Relaxed structures: CuGaS2

The Ga and Cu atoms of CuGaS2 were arranged in different patterns on the sites that they share. All patterns used one cell of 16 atoms with 8 of these sites, and the atoms and the lattice relaxed.

CuGaS2 (Ima2), relaxed in PBEsol (GPAW):
{"group": "Ima2", "cell": {"a": 7.515, "b": 7.495, "c": 10.6}, "sites": [["Cu", "4a", 0, 0, 0.5056], ["Cu", "4b", 0.25, 0.2411, 0.7522], ["Ga", "4a", 0, 0, 0.9916], ["Ga", "4b", 0.25, 0.7266, 0.2495], ["S", "4b", 0.25, 0.0049, 0.1298], ["S", "4b", 0.25, 0.0081, 0.62], ["S", "8c", 0.0033, 0.241, 0.3756]]}

CuGaS2 (R3m), relaxed in r2SCAN (VASP):
{"group": "R3m", "cell": {"a": 3.773, "c": 18.29}, "sites": [["Cu", "3a", 0, 0, 0.5069], ["Ga", "3a", 0, 0, 0.9919], ["S", "3a", 0, 0, 0.379], ["S", "3a", 0, 0, 0.8722]]}

CuGaS2 (R3m), relaxed in PBEsol (GPAW):
{"group": "R3m", "cell": {"a": 3.773, "c": 18.255}, "sites": [["Cu", "3a", 0, 0, 0.5072], ["Ga", "3a", 0, 0, 0.9921], ["S", "3a", 0, 0, 0.3804], ["S", "3a", 0, 0, 0.8704]]}

CuGaS2 (F-43m), relaxed in PBEsol (GPAW):
{"group": "F-43m", "cell": {"a": 10.622}, "sites": [["Cu", "16e", 0.1301, 0.1301, 0.8699], ["Ga", "16e", 0.1163, 0.1163, 0.3837], ["S", "4c", 0.25, 0.25, 0.25], ["S", "4d", 0.25, 0.25, 0.75], ["S", "24f", 0, 0, 0.241]]}
